Computed properties of Ni3Ga2Sb2 (C2/m)

The starting structure is that of Ni3Sn4 (C2/m), with Sn replaced by equal parts of Ga and Sb in one ordered arrangement.

PBE: plane-wave DFT (VASP), gave the structure
MACE-MPA-0: machine-learned potential, relaxed for itself

Computing times, on virtual CPUs of a shared server
Method | k-points | One run
PBE (VASP) | 10×10×7 | 4.9 min on 4 CPUs
MACE-MPA-0 | n/a | under 1 s on 1 CPU
One run is the wall time to compute the 7-atom cell from scratch, at fixed geometry with those k-points, plus any analysis of its bands, orbitals and charges, which differs between methods.

The density of states is a broadened average over interpolated bands, and can be 20% or more from the value at the Fermi level itself. The properties listed below are for a state with no moment on Ni.

data_Ni3Ga2Sb2
_symmetry_space_group_name_H-M 'C2/m'
_symmetry_Int_Tables_number 12
_cell_length_a 12.277
_cell_length_b 3.825
_cell_length_c 5.697
_cell_angle_alpha 90
_cell_angle_beta 115.32
_cell_angle_gamma 90
loop_
_atom_site_label
_atom_site_fract_x
_atom_site_fract_y
_atom_site_fract_z
Ni1 0 0 0
Ni2 0.2393 0 0.3051
Ga1 0.6017 0 0.2607
Sb1 0.1423 0 0.786

Formation energy (eV/atom): PBE gives −0.238, MACE-MPA-0 gives −0.234
Volume per atom (Å³): PBE gives 17.28, MACE-MPA-0 gives 17.24
Bulk modulus (GPa): MACE-MPA-0 gives 73
Density of states at E_F (states/eV per atom): PBE gives 0.47

It has no band gap in PBE, and the states at the Fermi level are mainly Ni d.

At 0 K, MACE-MPA-0 finds no imaginary vibration in a supercell of 56 atoms.